Computed properties of NaTaSO2 (P4/mmm)

NaTaSO2 was modelled from NaTaO3 (Pm-3m) by replacing 33.3% of the O by S in an ordered pattern.

How was it computed?
We optimised the atoms and lattice with plane-wave LDA in VASP, keeping the symmetry. We then ran G0W0@PBE (VASP) on the result. For comparison we relaxed it with the machine-learned potential MACE-MPA-0+D3(BJ).

Computing times, on virtual CPUs of a shared server
Method | k-points | One run
LDA (VASP) | 7×7×5 | not given
r2SCAN (VASP) | 7×7×5 | not given
HSE06@PBE (GPAW) | 4×4×3 | 69 s on 2 CPUs
G0W0@PBE (VASP) | 3×3×3 | not given
MACE-MPA-0+D3(BJ) | n/a | under 1 s on 1 CPU
One run is the wall time to compute the 5-atom cell from scratch, at fixed geometry with those k-points, plus any analysis of its bands, orbitals and charges, which differs between methods.

A machine-learned potential finds that this structure, once disturbed, distorts and gains at least 15 meV per atom. The G0W0@PBE gap is rough, as its k-mesh is coarse. The formation energy's elemental references include the S8 molecule.

Where are the atoms?
The crystal is tetragonal (P4/mmm). Its primitive cell in POSCAR format:
NaTaSO2
1.0
0 -2.7561 2.7561
0 2.7561 2.7561
-4.9138 0 0
S O Na Ta
1 2 1 1
Direct
0.5 0.5 0
0.5 0 0.5
0 0.5 0.5
0 0 0
0.5 0.5 0.5

Na has 4 S at 2.76 Å; Ta has 4 O at 1.95 and 2 S at 2.46 Å.

What does the calculation predict?
Property | LDA | G0W0@PBE | MACE-MPA-0+D3(BJ)
Band gap (eV) | 1.25 | 2.34 | n/a
Formation energy (eV/atom) | −2.304 | n/a | −2.192
Volume per atom (Å³) | 14.93 | n/a | 15.47
Bulk modulus (GPa) | 161 | n/a | 142
Harmonic-mean electron mass (m_e) | 0.257 | n/a | n/a
Shear modulus (GPa) | 91 | n/a | 80

In LDA the gap is nearly direct; the valence edge is mainly S p; the conduction edge is mainly Ta d.

What is known of its stability?
At 0 K, LDA finds it unstable, with imaginary vibration at the zone centre (down to 150i cm⁻¹).